Bi4Sb4Se3S3Te6 (Pm)

Bi4Sb4Se3S3Te6 was built from Bi2Sb2S3Te3 (R3m; itself made from Bi2Sb2Se3Te3 by substitution) by replacing 50% of the S by Se in an ordered pattern.

How was it computed?
The geometry is from PBE+D3(BJ) (VASP, 450 eV cutoff) under symmetry constraints. Single-point runs followed with the hybrid HSE06@PBE (GPAW).

Computing times, on virtual CPUs of a shared server
Method | k-points | One run
PBE+D3(BJ) (VASP) | 5×3×1 | not given
GLLB-SC (GPAW) | 5×3×1 | 4.4 min on 2 CPUs
HSE06@PBE (GPAW) | 3×2×1 | 2.4 min on 6 CPUs
One run is the wall time to compute the 20-atom cell from scratch, at fixed geometry with those k-points, plus any analysis of its bands, orbitals and charges, which differs between methods.

Spin-orbit coupling is left out of the properties listed below, though the crystal holds Bi and Te. The formation energy's elemental references include the S8 molecule.

Where are the atoms?
The crystal is monoclinic (Pm). Its primitive cell in fractional coordinates:
a, b, c = 4.17, 7.22, 19.441 Å; α, β, γ = 97.11°, 90°, 90°
Se 0 0.9993 0.9933
Se 0.5 0.0019 0.5049
Se 0.5 0.3936 0.6822
S 0.5 0.4972 0.9927
S 0 0.501 0.5075
S 0 0.8881 0.6703
Sb 0 0.3072 0.9034
Sb 0.5 0.7983 0.9024
Sb 0 0.8009 0.4146
Sb 0.5 0.3117 0.4177
Te 0.5 0.8916 0.1793
Te 0 0.3955 0.184
Te 0.5 0.1044 0.8142
Te 0 0.607 0.8112
Te 0 0.1105 0.3273
Te 0.5 0.6067 0.3232
Bi 0 0.1986 0.6011
Bi 0.5 0.6973 0.5987
Bi 0 0.6888 0.0844
Bi 0.5 0.2005 0.0875

What does the calculation predict?
Method | Band gap (eV) | Formation energy (eV/atom) | Volume per atom (Å³)
PBE+D3(BJ) | 0.31 | −0.285 | 29.04
HSE06@PBE | 0.40 | n/a | n/a

In PBE+D3(BJ) the gap is direct in this ordered cell.

What is known of its stability?
At 0 K, the machine-learned potential PET-OMAD-S+D3(BJ) finds no imaginary vibration in a supercell of 40 atoms. Its PBE+D3(BJ) energy of mixing from Bi2Sb2S3Te3 and Bi2Sb2Se3Te3 in the R3m structure is +4 meV/atom.